Tetragonal MoNb6Pd from first principles

MoNb6Pd was derived from TaNb6Pd (I4/mmm) by replacing Ta by Mo.

r2SCAN: meta-GGA DFT (our DFT code), gave the structure
HSE06: hybrid DFT (our DFT code), relaxed for itself
PBEsol: plane-wave DFT (our DFT code), relaxed for itself

Computing times, on virtual CPUs of a shared AMD EPYC server
Method | k-points | One run
r2SCAN (our DFT code) | 8×8×8 | 50 s on 1 CPU
PBEsol (our DFT code) | 8×8×8 | 35 s on 1 CPU
r2SCAN+rVV10 (VASP) | 8×8×8 | not given
TM (VASP) | 8×8×8 | not given
HSE06 (our DFT code) | 7×7×7 | 35 s on 8 CPUs
One run is the wall time to compute the 8-atom cell from scratch, at fixed geometry with those k-points, plus any analysis of its bands, orbitals and charges, which differs between methods.

The resistivity is only the part that phonons cause in a perfect, ordered crystal, by the Boltzmann equation with harmonic phonons and no thermal expansion. In tests, half of 74 compounds measured 1.1 to 2 times r2SCAN's value, or 1.2 to 2.1 times PBEsol's, in part from their defects. A quarter measured more, carbides often several times as much, and a few about a third less than was computed. The mean over directions is the inverse of the mean conductivity, and is near a polycrystal's value. HSE06 tends to make a metal's bands too wide and its moments too large, so a GGA is often nearer to measurement.

The crystal is tetragonal (I4/mmm). Its primitive cell in extended XYZ format, in Å:
8
Lattice="-4.598 0 0 0 4.598 0 2.299 -2.299 -6.5524" pbc="T T T"
Nb -2.299 2.299 -3.313
Nb 0 0 -3.239
Nb -2.299 0 -4.935
Nb 0 2.299 -1.617
Nb 0 2.299 -4.935
Nb -2.299 0 -1.617
Pd -2.299 2.299 0
Mo 0 0 0

Property | Method and value
Formation energy (eV/atom) | r2SCAN gives −0.091, HSE06 gives −0.113, PBEsol gives −0.089
Volume per atom (Å³) | r2SCAN gives 17.32, HSE06 gives 17.12, PBEsol gives 16.89
Resistivity from phonons at 300 K (mean over directions), in μΩ cm | r2SCAN gives 23.0, PBEsol gives 22.0
Bulk modulus (GPa) | HSE06 gives 203, PBEsol gives 203

It has no band gap in r2SCAN, and the states at the Fermi level are mainly Nb d. It has none in HSE06 either. The machine-learned potential PET-MAD-S 1.6 disagrees on the bulk modulus, giving 148 GPa.

At 0 K, r2SCAN finds no imaginary vibration in a supercell of 216 atoms.